Pb8Te7Se (Fmm2)

Pb8Te7Se was derived from PbTe (Pnma) by replacing 12.5% of the Te by Se in an ordered pattern.

The geometry is from PBEsol (VASP, 450 eV cutoff) under symmetry constraints. Single-point runs followed with the hybrid B1WC (VASP). Values from the machine-learned potential PET-OMAD-S and r2SCAN (GPAW) follow a separate relaxation.

Computing times, on virtual CPUs of a shared Intel Xeon server
Method | k-points | One run
PBEsol (VASP) | 3×3×3 | not given
r2SCAN (GPAW) | 3×3×3 | 18 min on 8 CPUs
B1WC (VASP) | 2×2×2 | not given
HSE06 (VASP) | 2×2×2 | not given
PET-OMAD-S | n/a | under 1 s on 1 CPU
One run is the wall time to compute the 16-atom cell from scratch, at fixed geometry with those k-points, plus any analysis of its bands, orbitals and charges, which differs between methods.

Spin-orbit coupling is left out of the properties listed below, though the crystal holds Pb and Te. B1WC is a global hybrid on the Wu-Cohen GGA, made for ferroelectric oxides.

Orthorhombic, Fmm2 (No. 42), with a = 8.886 Å, b = 15.575 Å, c = 15.365 Å
Se 4a (0, 0, 0.9580)
Te 8d (0.250, 0, 0.2084), 4a (0, 0, 0.4585), 8b (1/4, 1/4, 0.0418), 8c (0, 0.2426, 0.2918)
Pb 8c (0, 0.1212, 0.1192), 16e (0.260, 0.1229, 0.3772), 8c (0, 0.3740, 0.1263)

Property | Method and value
Band gap (eV) | PBEsol gives 0.00, B1WC gives 0.21
Formation energy (eV/atom) | PBEsol gives −0.351, PET-OMAD-S gives −0.353, r2SCAN gives −0.476
Volume per atom (Å³) | PBEsol gives 33.23, PET-OMAD-S gives 33.28, r2SCAN gives 34.49
Bulk modulus (GPa) | PET-OMAD-S gives 39

It has no band gap in PBEsol. The tight-binding model GFN1-xTB disagrees on the volume per atom, giving 29.58 Å³.

At 0 K, PET-OMAD-S finds no imaginary vibration at the zone centre. Its PBEsol energy of mixing from PbTe and PbSe in the Cmcm structure is +5 meV/atom.